Relaxed structures: MoF5

In MoF5, every Mo atom was replaced by Cr or W. Each began in the structure of MoF5, and the atoms and the lattice relaxed within its symmetry.

MoF5 (C2/m), spin-polarized, relaxed in rev-vdW-DF2 (VASP):
{"group": "C2/m", "cell": {"a": 9.457, "b": 14.24, "c": 5.01, "beta": 97.73}, "sites": [["F", "4i", 0.13, 0, 0.4335], ["F", "4i", 0.1582, 0.5, 0.9008], ["F", "8j", 0.1111, 0.1874, 0.3279], ["F", "8j", 0.1168, 0.2939, 0.8772], ["F", "8j", 0.1262, 0.1006, 0.8708], ["F", "8j", 0.1266, 0.4066, 0.3639], ["Mo", "4g", 0, 0.204, 0], ["Mo", "4i", 0.2414, 0.5, 0.2553]]}

CrF5 (C2/m), spin-polarized, relaxed in rev-vdW-DF2 (VASP):
{"group": "C2/m", "cell": {"a": 9.115, "b": 13.57, "c": 4.943, "beta": 95.17}, "sites": [["Cr", "4g", 0, 0.203, 0], ["Cr", "4i", 0.2429, 0.5, 0.2553], ["F", "4i", 0.1378, 0, 0.4548], ["F", "4i", 0.1653, 0.5, 0.9238], ["F", "8j", 0.1056, 0.1881, 0.3049], ["F", "8j", 0.1136, 0.2906, 0.8744], ["F", "8j", 0.1233, 0.0992, 0.871], ["F", "8j", 0.1316, 0.4077, 0.3626]]}

WF5 (C2/m), relaxed in rev-vdW-DF2 (VASP):
{"group": "C2/m", "cell": {"a": 9.45, "b": 14.24, "c": 4.984, "beta": 98.32}, "sites": [["F", "4i", 0.1282, 0, 0.4237], ["F", "4i", 0.1537, 0.5, 0.8963], ["F", "8j", 0.1128, 0.1883, 0.3359], ["F", "8j", 0.118, 0.295, 0.8797], ["F", "8j", 0.1261, 0.4063, 0.3666], ["F", "8j", 0.1267, 0.1007, 0.8708], ["W", "4g", 0, 0.2033, 0], ["W", "4i", 0.2424, 0.5, 0.2548]]}

CrF5 (C2/m), held on the lattice of MoF5, spin-polarized, relaxed in rev-vdW-DF2 (VASP):
{"group": "C2/m", "cell": {"a": 9.457, "b": 14.239, "c": 5.011, "beta": 97.69}, "sites": [["Cr", "4g", 0, 0.195, 0], ["Cr", "4i", 0.2489, 0, 0.768], ["F", "4i", 0.1354, 0, 0.4702], ["F", "4i", 0.1808, 0.5, 0.8964], ["F", "8j", 0.1073, 0.2786, 0.877], ["F", "8j", 0.1074, 0.1804, 0.3037], ["F", "8j", 0.1173, 0.0957, 0.8747], ["F", "8j", 0.1413, 0.4122, 0.3245]]}
